Relaxed structures: Hf7TiC8

The amount of Sc in Hf7TiC8 was varied, by putting it in place of one Hf atom (site 4 of 4) in cells of 32 and 16 atoms. In each cell the atoms and the lattice relaxed.

Hf7TiC8 (C2/m), relaxed in HISS+SOC (our DFT code):
{"group": "C2/m", "cell": {"a": 11.251, "b": 6.496, "c": 5.625, "beta": 109.48}, "sites": [["C", "4i", 0.1228, 0, 0.2545], ["C", "4i", 0.1252, 0.5, 0.2494], ["C", "8j", 0.123, 0.2451, 0.7461], ["Hf", "2d", 0, 0.5, 0.5], ["Hf", "4f", 0.25, 0.25, 0.5], ["Hf", "4g", 0, 0.2482, 0], ["Hf", "4i", 0.2492, 0, 0.9995], ["Ti", "2c", 0, 0, 0.5]]}

Hf7TiC8 (C2/m), relaxed in LDA (SIESTA):
{"group": "C2/m", "cell": {"a": 11.119, "b": 6.421, "c": 5.56, "beta": 109.46}, "sites": [["C", "4i", 0.1231, 0, 0.2542], ["C", "4i", 0.1251, 0.5, 0.2495], ["C", "8j", 0.1232, 0.2457, 0.7463], ["Hf", "2d", 0, 0.5, 0.5], ["Hf", "4f", 0.25, 0.25, 0.5], ["Hf", "4g", 0, 0.2484, 0], ["Hf", "4i", 0.2495, 0, 0.0004], ["Ti", "2c", 0, 0, 0.5]]}

Sc substituting for Hf (site 4 of 4) in Hf7TiC8 (C2/m), 7.14% Sc, relaxed in r2SCAN (our DFT code):
32
Lattice="-0.0017 -6.5185 0.0008 3.7634 3.2595 5.3157 -7.5238 3.2566 5.3154" pbc="T T T"
Hf 0.005 -4.9 0.01
C -1.872 -1.606 1.342
C 0.903 -0.014 1.341
C -1.868 -4.919 1.351
Hf -0.933 -3.265 2.656
Hf -3.763 -1.631 2.658
Hf 1.881 -1.629 2.658
Ti -0.932 0.006 2.655
Hf -3.762 1.628 2.658
Sc 1.882 1.63 2.658
C -2.827 -3.26 3.988
C -0.01 -1.605 3.967
C -2.796 -0.001 3.968
C 2.827 -0.016 4
C -0.03 1.6 3.979
Hf -4.715 -3.256 5.321
Hf -1.88 -1.619 5.315
Hf -4.699 -0.006 5.328
Hf 0.937 0.003 5.303
Hf -1.883 1.616 5.317
Hf 3.757 1.641 5.307
Hf 0.953 3.253 5.311
C -6.589 0.014 6.632
C -0.936 3.258 6.644
C -3.732 -1.603 6.653
C -0.966 -0.001 6.664
C -3.752 1.603 6.665
Ti -2.831 -0.008 7.977
Hf -2.829 3.263 7.976
C -4.665 0.012 9.291
C -1.89 1.604 9.289
C -1.895 4.916 9.281

Sc substituting for Hf (site 4 of 4) in Hf7TiC8 (C2/m), 7.14% Sc, relaxed in PBEsol (our DFT code):
32
Lattice="-0.0017 -6.4703 0.0009 3.7346 3.2353 5.2749 -7.4665 3.2324 5.2748" pbc="T T T"
Hf 0.005 -4.863 0.009
C -1.853 -4.883 1.341
C -1.856 -1.592 1.335
C 0.896 -0.011 1.336
Hf -0.927 -3.241 2.636
Hf -3.734 -1.619 2.638
Hf 1.866 -1.617 2.638
Ti -0.926 0.004 2.635
Hf -3.733 1.616 2.637
Sc 1.867 1.618 2.637
C -0.012 -1.591 3.935
C -2.772 -0.001 3.935
C -0.027 1.587 3.944
C -2.804 -3.236 3.959
C 2.804 -0.013 3.967
Hf -1.865 -1.607 5.274
Hf -4.664 -0.005 5.283
Hf 0.93 0.003 5.268
Hf -1.868 1.605 5.276
Hf 3.728 1.628 5.266
Hf -4.676 3.238 5.283
Hf 0.944 3.23 5.267
C -3.707 -1.589 6.607
C -6.538 0.01 6.584
C -0.961 -0.001 6.616
C -3.721 1.589 6.616
C -0.929 3.234 6.592
Ti -2.808 -0.006 7.916
Hf -2.806 3.238 7.914
C -4.63 0.008 9.215
C -1.878 1.59 9.215
C -1.881 4.881 9.21

Sc substituting for Hf (site 4 of 4) in Hf7TiC8 (C2/m), 7.14% Sc, relaxed in HSE06 (our DFT code):
32
Lattice="-0.0018 -6.5154 0.0012 3.7617 3.2578 5.3127 -7.5194 3.2546 5.3118" pbc="T T T"
Hf 0.004 -4.897 0.009
C -1.869 -1.601 1.345
C 0.898 -0.012 1.346
C -1.864 -4.922 1.353
Hf -0.932 -3.264 2.655
Hf -3.761 -1.63 2.657
Hf 1.88 -1.629 2.657
Ti -0.93 0.006 2.653
Hf -3.76 1.627 2.656
Sc 1.881 1.629 2.656
C -2.826 -3.259 3.987
C -0.012 -1.6 3.962
C -2.79 -0.001 3.961
C 2.824 -0.015 3.998
C -0.03 1.594 3.972
Hf -4.712 -3.254 5.32
Hf -1.879 -1.618 5.313
Hf -4.697 -0.006 5.324
Hf 0.937 0.003 5.302
Hf -1.88 1.615 5.313
Hf 3.755 1.64 5.305
Hf 0.953 3.251 5.305
C -6.584 0.012 6.628
C -0.934 3.256 6.639
C -3.729 -1.597 6.654
C -0.97 -0.002 6.664
C -3.747 1.597 6.664
Ti -2.829 -0.009 7.973
Hf -2.827 3.261 7.971
C -4.658 0.009 9.279
C -1.89 1.598 9.281
C -1.895 4.919 9.272

Sc substituting for Hf (site 4 of 4) in Hf7TiC8 (C2/m), 14.3% Sc, relaxed in r2SCAN (our DFT code):
16
Lattice="1.8808 0.0023 -5.3142 -5.6475 -3.2617 -0.0005 -5.6441 3.2558 -0.002" pbc="T T T"
Hf -3.761 -1.641 -5.305
Hf -0.935 -0.008 -5.311
C -5.636 -1.659 -3.963
C -8.505 -0.019 -3.976
C -2.828 0.016 -3.999
C -5.619 1.654 -3.984
Sc -1.883 -1.63 -2.657
Hf -4.705 -0.002 -2.658
Ti 0.94 0.001 -2.657
Hf -1.882 1.629 -2.658
C -3.775 1.656 -1.354
C -3.792 -1.658 -1.332
C -6.583 -0.02 -1.318
C -0.906 0.015 -1.34
Hf -8.476 0.005 -0.006
Hf -5.65 1.638 -0.012

Sc substituting for Hf (site 4 of 4) in Hf7TiC8 (C2/m), 14.3% Sc, relaxed in PBEsol (our DFT code):
16
Lattice="1.8658 0.0022 -5.2726 -5.604 -3.2365 -0.001 -5.6007 3.2309 -0.0026" pbc="T T T"
Hf -3.733 -1.628 -5.264
C -2.805 0.013 -3.966
C -5.591 -1.648 -3.932
C -8.441 -0.015 -3.941
C -5.578 1.643 -3.948
Sc -1.869 -1.617 -2.637
Hf -4.669 -0.002 -2.638
Ti 0.933 0.001 -2.636
Hf -1.867 1.617 -2.638
C -3.761 -1.647 -1.328
C -6.534 -0.016 -1.31
C -0.898 0.011 -1.335
C -3.747 1.644 -1.344
Hf -8.41 0.004 -0.002
Hf -2.795 -0.009 -0.001
Hf -5.606 1.625 -0.012

Sc substituting for Hf (site 4 of 4) in Hf7TiC8 (C2/m), 14.3% Sc, relaxed in HSE06 (our DFT code):
16
Lattice="1.8792 0.0027 -5.3103 -5.6445 -3.2596 -0.0007 -5.6409 3.2534 -0.0028" pbc="T T T"
Hf -3.759 -1.64 -5.303
Hf -0.935 -0.009 -5.309
C -5.631 -1.663 -3.958
C -8.505 -0.017 -3.968
C -2.825 0.015 -3.996
C -5.615 1.658 -3.977
Sc -1.883 -1.628 -2.656
Hf -4.703 -0.002 -2.657
Ti 0.94 0.001 -2.655
Hf -1.881 1.628 -2.657
C -3.775 1.659 -1.356
C -3.791 -1.662 -1.337
C -6.581 -0.019 -1.318
C -0.901 0.013 -1.346
Hf -8.471 0.005 -0.005
Hf -5.647 1.636 -0.011

Sc substituting for Hf (site 4 of 4) in Hf7TiC8 (C2/m), 14.3% Sc, relaxed in HISS+SOC (our DFT code):
16
Lattice="1.8756 0.0027 -5.297 -5.6328 -3.2524 -0.0004 -5.6292 3.2461 -0.0025" pbc="T T T"
Hf -3.751 -1.636 -5.29
Hf -0.933 -0.009 -5.295
C -8.488 -0.018 -3.958
C -2.819 0.017 -3.987
C -5.602 1.655 -3.969
C -5.619 -1.66 -3.946
Sc -1.879 -1.625 -2.649
Hf -4.693 -0.002 -2.65
Ti 0.938 0.001 -2.648
Hf -1.877 1.624 -2.65
C -3.767 1.657 -1.354
C -3.784 -1.659 -1.331
C -6.567 -0.02 -1.313
C -0.898 0.015 -1.342
Hf -8.454 0.006 -0.005
Hf -5.635 1.633 -0.01

Sc substituting for Hf (site 4 of 4) in Hf7TiC8 (C2/m), 14.3% Sc, relaxed in LDA (SIESTA):
16
Lattice="1.8516 0.0023 -5.2347 -5.5632 -3.2132 -0.0015 -5.5603 3.2082 -0.0033" pbc="T T T"
Hf -3.707 -1.615 -5.227
Hf -6.497 0.005 -5.236
C -5.551 -1.635 -3.906
C -8.379 -0.013 -3.913
C -2.785 0.012 -3.938
C -5.539 1.632 -3.919
Sc -1.856 -1.605 -2.618
Hf -4.636 -0.001 -2.62
Ti 0.926 0.001 -2.617
Hf -1.854 1.605 -2.619
C -3.733 -1.635 -1.32
C -6.487 -0.014 -1.302
C -0.893 0.01 -1.327
C -3.721 1.633 -1.334
Hf -2.775 -0.008 -0.004
Hf -5.565 1.613 -0.012
